Crystal record: PrFe2Co3Si3 (Cmcm)

The starting structure is that of LaCo5P3 (Cmcm), with La replaced by Pr, the Co on one of its sites replaced by Fe, and P replaced by Si.

VASP relaxed the atoms and the lattice in PBE, with PBE PAW potentials (Si, Fe_pv, Co, Pr_3), a 520 eV cutoff, Gaussian smearing of 0.1 eV and 8×8×2 k-points along the computed cell's own vectors. The spins are collinear and spin–orbit coupling is left out, so no moment has an orbital part. An atom's moment is the part within a sphere round it, so the atoms' moments needn't add up to the cell's. In a test, such moments on V to Ni lay typically 0.2 to 0.4 μB from measured ordered moments. In a test, a search of spin orders like the one below ended with antiparallel spins for three in four known antiferromagnets, and with parallel ones for seven in eight ferromagnets.

Computing times, on virtual CPUs of a shared Intel Xeon server
Method | k-points | Work | Runs | Total CPU time
PBE (VASP) | 8×8×2 | 1 cell of 18 atoms, relaxed | 4 | 5 h
A total includes any relaxation, mostly from another method's geometry, and further runs for band edges, spin states, other properties or references, whose cells and meshes can differ.

The 4f electrons of Pr are frozen in the core, as in Pr³⁺, so no computed moment includes theirs. By Hund's rules the free ion has 3.2 μB, from spin and orbit together, and a crystal's field can lower that. The PBE formation energy is against the pure elements, each relaxed by the same method, and has no fitted corrections. In a test on known compounds, such values lay typically 0.05 eV per atom from measured enthalpies, and over 0.18 in one case of ten. It doesn't show whether the crystal is stable against other compounds.

The crystal is orthorhombic (Cmcm). Its 18-atom cell in JSON:
{"lattice_angstrom": [[1.8769, -5.8677, 0.0], [1.8769, 5.8677, 0.0], [0.0, 0.0, 11.5243]], "species": ["Si", "Si", "Si", "Si", "Si", "Si", "Fe", "Fe", "Fe", "Fe", "Co", "Co", "Co", "Co", "Co", "Co", "Pr", "Pr"], "fractional": [[0.6153, 0.3847, 0.25], [0.3847, 0.6153, 0.75], [0.1079, 0.8921, 0.5457], [0.8921, 0.1079, 0.4543], [0.8921, 0.1079, 0.0457], [0.1079, 0.8921, 0.9543], [0.697, 0.303, 0.4461], [0.303, 0.697, 0.5539], [0.303, 0.697, 0.9461], [0.697, 0.303, 0.0539], [0.0609, 0.9391, 0.1458], [0.0609, 0.9391, 0.3542], [0.5, 0.5, 0.5], [0.5, 0.5, 0.0], [0.9391, 0.0609, 0.6458], [0.9391, 0.0609, 0.8542], [0.3403, 0.6597, 0.25], [0.6597, 0.3403, 0.75]]}

Spin moments in μB, without the 4f electrons of Pr, in the same order of atoms:
PBE: −0.04 −0.04 −0.04 −0.04 −0.04 −0.04 1.89 1.89 1.89 1.89 0.32 0.32 0.56 0.56 0.32 0.32 −0.07 −0.07

Net spin moment of the 18-atom cell, without the 4f electrons of Pr: PBE gives 9.20 μB
Formation energy: PBE gives −0.485 eV/atom
Volume: PBE gives 14.10 Å³ per atom

In PBE the state given has parallel spins, and no gap or one of under 0.1 eV. Its spins started with sizes of 3 μB on Fe and 2.5 μB on Co. The crystal was first relaxed from a start with parallel spins, and two other patterns of signs were then tried at that geometry. The first state is the one given. The nearest other had antiparallel spins that cancel, and lay within 1 meV per atom of Co or Fe of it, above or below. So small a difference leaves the true order open. The relaxation kept the symmetry of the atoms and their starting spins. Any distortions of under 0.02 Å were then averaged out.